Crystal record: Pb3Hg3S2Te4 (P4mm)

This crystal was derived from Pb3Cd3S2Te4 (P4mm; itself made from PbCdTe2 by substitution) by replacing Cd by Hg.

We optimised the atoms and lattice with plane-wave r2SCAN in VASP, keeping the symmetry. For comparison we relaxed it with PBEsol (VASP) and the machine-learned potential PET-OMat-S.

Computing times, on virtual CPUs of a shared Intel Xeon server
Method | k-points | One run
r2SCAN (VASP) | 7×7×2 | 4.9 min on 4 CPUs
PBEsol (VASP) | 7×7×2 | 5.1 min on 1 CPU
HSE06 (VASP) | 4×4×1 | 6.9 min on 16 CPUs
HSEsol (VASP) | 4×4×1 | 6.5 min on 16 CPUs
PET-OMat-S | n/a | under 1 s on 1 CPU
One run is the wall time to compute the 12-atom cell from scratch, at fixed geometry with those k-points, plus any analysis of its bands, orbitals and charges, which differs between methods.

A machine-learned potential finds that this structure, once disturbed, distorts and gains at least 50 meV per atom. The formation energy's elemental references include the S8 molecule. Optical values are for the mean permittivity over polarisations, from direct transitions, broadened by 0.1 eV or more, and lack excitons, local fields and phonons. They have a k-mesh of their own (10×10×4), which can leave them a few per cent off. Free electrons have Gaussian fillings of 0.2 eV here, and an assumed damping of 0.1 eV. In tests on known metals, the reflectance of orange or red light was typically 5 points off, but up to 30 in coloured ones such as copper and gold.

The crystal is tetragonal (P4mm). Its primitive cell in JSON:
{"lattice_angstrom": [[4.3895, 0.0, 0.0], [0.0, 4.3895, 0.0], [0.0, 0.0, 18.6526]], "species": ["S", "S", "Hg", "Hg", "Hg", "Te", "Te", "Te", "Te", "Pb", "Pb", "Pb"], "fractional": [[0.0, 0.0, 0.8074], [0.5, 0.5, 0.6673], [0.0, 0.0, 0.9961], [0.0, 0.0, 0.3312], [0.0, 0.0, 0.6733], [0.0, 0.0, 0.1664], [0.5, 0.5, 0.9924], [0.0, 0.0, 0.5218], [0.5, 0.5, 0.3429], [0.5, 0.5, 0.1673], [0.5, 0.5, 0.5229], [0.5, 0.5, 0.811]]}

Property | Method and value
Formation energy (eV/atom) | r2SCAN gives −0.252, PBEsol gives −0.180, PET-OMat-S gives −0.179
Volume per atom (Å³) | r2SCAN gives 29.95, PBEsol gives 28.46, PET-OMat-S gives 31.04
Reflectance at 589 nm (%) | r2SCAN gives 55.4, PBEsol gives 59.3
Refractive index at 589 nm | r2SCAN gives 3.53, PBEsol gives 3.35

It has no band gap in r2SCAN.

At 0 K, PET-OMat-S finds it unstable, with imaginary vibration at the zone centre (down to 90i cm⁻¹).